ScNiSn (P63mc)

The starting structure is a calculated one from the Open Quantum Materials Database.

Method
Structure relaxed by r2SCAN in our DFT code. Relaxed separately: PBEsol (our DFT code).

Computing times, on virtual CPUs of a shared AMD EPYC server
Method | k-points | One run
r2SCAN (our DFT code) | 9×9×5 | 43 s on 1 CPU
PBEsol (our DFT code) | 9×9×5 | 27 s on 1 CPU
TPSS (VASP) | 9×9×5 | not given
HSE06 (our DFT code) | 7×7×4 | 98 s on 2 CPUs
PBEsol+DMFT (w2dynamics) | 14×14×8 | not given
One run is the wall time to compute the 6-atom cell from scratch, at fixed geometry with those k-points, plus any analysis of its bands, orbitals and charges, which differs between methods. DMFT's k-points and times are for primitive cells, which can have fewer atoms, and one run covers its bands and all the iterations of its loop.

The properties listed below are for a state with no moment on Ni. The plasma energy is the unscreened one, from the bands' slopes on the Fermi surface, which was sampled on a fine grid of its own, and not on the k-mesh. It is not the plasmon's energy, which is shifted by transitions between bands. Among metals that have been measured, Drude fits to optical data mostly come within 10% of such values for simple and noble metals. They are up to about 40% lower for transition metals and their compounds, and lower still for strongly correlated ones. The mean over directions is a root mean square. The product ρλ of resistivity and mean free path follows from the Fermi surface alone, which was sampled on a fine grid of its own, and not on the k-mesh. It assumes one mean free path λ for all electrons, and gives neither ρ nor λ by itself. The smaller it is, the less resistivity a thin film's or wire's surfaces add. As a guide to real films it is rough: among metals that have been measured, fits to resistivity against thickness match it for some, and are larger for most, at times tenfold. The mean over directions is a harmonic one, and can be far from the value in any one direction: here the values in the basal plane and along c differ by a factor of up to 1.6.

Structure
The crystal is hexagonal, P63mc (No. 186), with a = 4.347 Å, c = 6.668 Å. Its sites are Sc 2a (0, 0, 0.002); Ni 2b (1/3, 2/3, 0.178); Sn 2b (2/3, 1/3, 0.267).

Stability
At 0 K, PBEsol finds no imaginary vibration in a supercell of 192 atoms.

Properties
Formation energy (eV/atom): r2SCAN gives −0.646, PBEsol gives −0.674
Volume per atom (Å³): r2SCAN gives 18.19, PBEsol gives 17.66
Drude plasma energy (mean over directions), in eV: r2SCAN gives 4.04, PBEsol gives 4.09
Resistivity times mean free path, ρλ (mean over directions), in 10⁻¹⁶ Ω m²: r2SCAN gives 12.2, PBEsol gives 11.5

It has no band gap in r2SCAN, and the states at the Fermi level are mainly Sc d and Ni d. It has none in HSE06 either. Dynamical mean-field theory (PBEsol+DMFT in w2dynamics; U = 8.5 eV and J = 0.93 eV on Ni d) describes the paramagnet at 600 K. Such results depend on U and J. The paramagnet is a Fermi liquid. It has a mass enhancement of 1.2 and no large unscreened d moment.

Experiment
A sample of this composition has been made, with a cell that fits Pnma (Harmening et al., 2008).